Relaxed structures: Nd2AuZnSi2

Hydrostatic pressure was applied to Nd2AuZnSi2. The atoms and the lattice relaxed at each pressure.

Nd2AuZnSi2 (P-6m2), spin-polarized, relaxed in r2SCAN (VASP):
{"group": "P-6m2", "cell": {"a": 4.277, "c": 8.575}, "sites": [["Au", "1c", "1/3", "2/3", 0], ["Nd", "2g", 0, 0, 0.2459], ["Si", "1d", "1/3", "2/3", 0.5], ["Si", "1e", "2/3", "1/3", 0], ["Zn", "1f", "2/3", "1/3", 0.5]]}

Nd2AuZnSi2 (P-6m2), at 2 GPa, spin-polarized, relaxed in PBEsol (our DFT code):
{"group": "P-6m2", "cell": {"a": 4.235, "c": 7.953}, "sites": [["Au", "1c", "1/3", "2/3", 0], ["Nd", "2g", 0, 0, 0.2471], ["Si", "1d", "1/3", "2/3", 0.5], ["Si", "1e", "2/3", "1/3", 0], ["Zn", "1f", "2/3", "1/3", 0.5]]}

Nd2AuZnSi2 (P-6m2), at 2 GPa, spin-polarized, relaxed in r2SCAN (VASP):
{"group": "P-6m2", "cell": {"a": 4.255, "c": 8.43}, "sites": [["Au", "1c", "1/3", "2/3", 0], ["Nd", "2g", 0, 0, 0.2464], ["Si", "1d", "1/3", "2/3", 0.5], ["Si", "1e", "2/3", "1/3", 0], ["Zn", "1f", "2/3", "1/3", 0.5]]}

Nd2AuZnSi2 (P-6m2), at 2 GPa, spin-polarized, relaxed in HSE06 (our DFT code) (doubtful: the run may have ended in a false, metastable or unconverged electronic or spin state):
{"group": "P-6m2", "cell": {"a": 4.292, "c": 8.418}, "sites": [["Au", "1c", "1/3", "2/3", 0], ["Nd", "2g", 0, 0, 0.2454], ["Si", "1d", "1/3", "2/3", 0.5], ["Si", "1e", "2/3", "1/3", 0], ["Zn", "1f", "2/3", "1/3", 0.5]]}

Nd2AuZnSi2 (P-6m2), at 2 GPa, spin-polarized, relaxed in HSE03 (our DFT code) (doubtful: the run may have ended in a false, metastable or unconverged electronic or spin state):
{"group": "P-6m2", "cell": {"a": 4.291, "c": 8.413}, "sites": [["Au", "1c", "1/3", "2/3", 0], ["Nd", "2g", 0, 0, 0.2456], ["Si", "1d", "1/3", "2/3", 0.5], ["Si", "1e", "2/3", "1/3", 0], ["Zn", "1f", "2/3", "1/3", 0.5]]}

Nd2AuZnSi2 (P-6m2), at 4 GPa, spin-polarized, relaxed in PBEsol (our DFT code):
{"group": "P-6m2", "cell": {"a": 4.222, "c": 7.804}, "sites": [["Au", "1c", "1/3", "2/3", 0], ["Nd", "2g", 0, 0, 0.2476], ["Si", "1d", "1/3", "2/3", 0.5], ["Si", "1e", "2/3", "1/3", 0], ["Zn", "1f", "2/3", "1/3", 0.5]]}

Nd2AuZnSi2 (P-6m2), at 4 GPa, spin-polarized, relaxed in r2SCAN (VASP):
{"group": "P-6m2", "cell": {"a": 4.236, "c": 8.294}, "sites": [["Au", "1c", "1/3", "2/3", 0], ["Nd", "2g", 0, 0, 0.2468], ["Si", "1d", "1/3", "2/3", 0.5], ["Si", "1e", "2/3", "1/3", 0], ["Zn", "1f", "2/3", "1/3", 0.5]]}

Nd2AuZnSi2 (P-6m2), at 4 GPa, spin-polarized, relaxed in HSE03 (our DFT code) (doubtful: the run may have ended in a false, metastable or unconverged electronic or spin state):
{"group": "P-6m2", "cell": {"a": 4.269, "c": 8.266}, "sites": [["Au", "1c", "1/3", "2/3", 0], ["Nd", "2g", 0, 0, 0.2463], ["Si", "1d", "1/3", "2/3", 0.5], ["Si", "1e", "2/3", "1/3", 0], ["Zn", "1f", "2/3", "1/3", 0.5]]}

Nd2AuZnSi2 (P-6m2), at 6 GPa, spin-polarized, relaxed in PBEsol (our DFT code):
{"group": "P-6m2", "cell": {"a": 4.219, "c": 7.633}, "sites": [["Au", "1c", "1/3", "2/3", 0], ["Nd", "2g", 0, 0, 0.2478], ["Si", "1d", "1/3", "2/3", 0.5], ["Si", "1e", "2/3", "1/3", 0], ["Zn", "1f", "2/3", "1/3", 0.5]]}

Nd2AuZnSi2 (P-6m2), at 6 GPa, spin-polarized, relaxed in r2SCAN (VASP):
{"group": "P-6m2", "cell": {"a": 4.22, "c": 8.165}, "sites": [["Au", "1c", "1/3", "2/3", 0], ["Nd", "2g", 0, 0, 0.2472], ["Si", "1d", "1/3", "2/3", 0.5], ["Si", "1e", "2/3", "1/3", 0], ["Zn", "1f", "2/3", "1/3", 0.5]]}

Nd2AuZnSi2 (P-6m2), at 6 GPa, spin-polarized, relaxed in HSE06 (our DFT code) (doubtful: the run may have ended in a false, metastable or unconverged electronic or spin state):
{"group": "P-6m2", "cell": {"a": 4.249, "c": 8.143}, "sites": [["Au", "1c", "1/3", "2/3", 0], ["Nd", "2g", 0, 0, 0.2467], ["Si", "1d", "1/3", "2/3", 0.5], ["Si", "1e", "2/3", "1/3", 0], ["Zn", "1f", "2/3", "1/3", 0.5]]}

Nd2AuZnSi2 (P-6m2), at 6 GPa, spin-polarized, relaxed in HSE03 (our DFT code) (doubtful: the run may have ended in a false, metastable or unconverged electronic or spin state):
{"group": "P-6m2", "cell": {"a": 4.243, "c": 8.119}, "sites": [["Au", "1c", "1/3", "2/3", 0], ["Nd", "2g", 0, 0, 0.2469], ["Si", "1d", "1/3", "2/3", 0.5], ["Si", "1e", "2/3", "1/3", 0], ["Zn", "1f", "2/3", "1/3", 0.5]]}
